ZnHgWO4 (Cc)

ZnHgWO4 was derived from Zn2WO4 (C2/c) by replacing 50% of the Zn by Hg in an ordered pattern.

We optimised the atoms and lattice with plane-wave r2SCAN in our DFT code, keeping the symmetry. For comparison we relaxed it with the hybrid HSE06 (our DFT code) and PBEsol (our DFT code).

Computing times, on virtual CPUs of a shared AMD EPYC server
Method | k-points | One run
r2SCAN (our DFT code) | 4×4×5 | 1.9 min on 1 CPU
PBEsol (our DFT code) | 4×4×5 | 59 s on 1 CPU
r2SCAN+rVV10 (our DFT code) | 4×4×5 | 3.6 min on 2 CPUs
mTASK (VASP) | 4×4×5 | not given
HSE06 (our DFT code) | 3×3×3 | 2.5 min on 1 CPU
N12-SX (VASP) | 2×2×3 | not given
One run is the wall time to compute the 14-atom cell from scratch, at fixed geometry with those k-points, plus any analysis of its bands, orbitals and charges, which differs between methods. Semilocal runs correct the energies, forces and stresses of HSE06 (our DFT code) for a coarse k-mesh, and a single run's time leaves them out.

Spin-orbit coupling is left out of the properties listed below, though the crystal holds Hg and W. The HSE06 k-mesh is coarse, which can put its gap about 0.05 eV off.

data_ZnHgWO4
_symmetry_space_group_name_H-M 'Cc'
_symmetry_Int_Tables_number 9
_cell_length_a 8.402
_cell_length_b 11.221
_cell_length_c 4.861
_cell_angle_alpha 90
_cell_angle_beta 114.7
_cell_angle_gamma 90
loop_
_atom_site_label
_atom_site_fract_x
_atom_site_fract_y
_atom_site_fract_z
O1 0.3421 0.0529 0.3304
O2 0.1231 0.5456 0.1328
O3 0.3353 0.1918 0.8045
O4 0.123 0.2924 0.1788
Hg1 0.4075 0.414 0.0617
Zn1 0.1815 0.151 0.0043
W1 0.4876 0.0982 0.7375

W has 6 O at 1.78 to 2.24 Å.

Property | r2SCAN | HSE06 | PBEsol
Band gap (eV) | 2.28 | 2.84 | 1.91
Formation energy (eV/atom) | −1.730 | −1.583 | −1.604
Volume per atom (Å³) | 14.87 | 15.19 | 14.67
Mean static permittivity | n/a | n/a | 16.9
Bulk modulus (GPa) | n/a | n/a | 65
Harmonic-mean electron mass (m_e) | 0.714 | n/a | 0.654

In r2SCAN the gap is indirect; the valence edge is mainly Hg s and O p. Local-orbital LDA in the program SIESTA disagrees on the volume per atom, giving 13.35 Å³.

At 0 K, r2SCAN finds no imaginary vibration at the zone centre. Its r2SCAN energy of mixing from Zn2WO4 and Hg2WO4 in the C2/c structure is −104 meV/atom.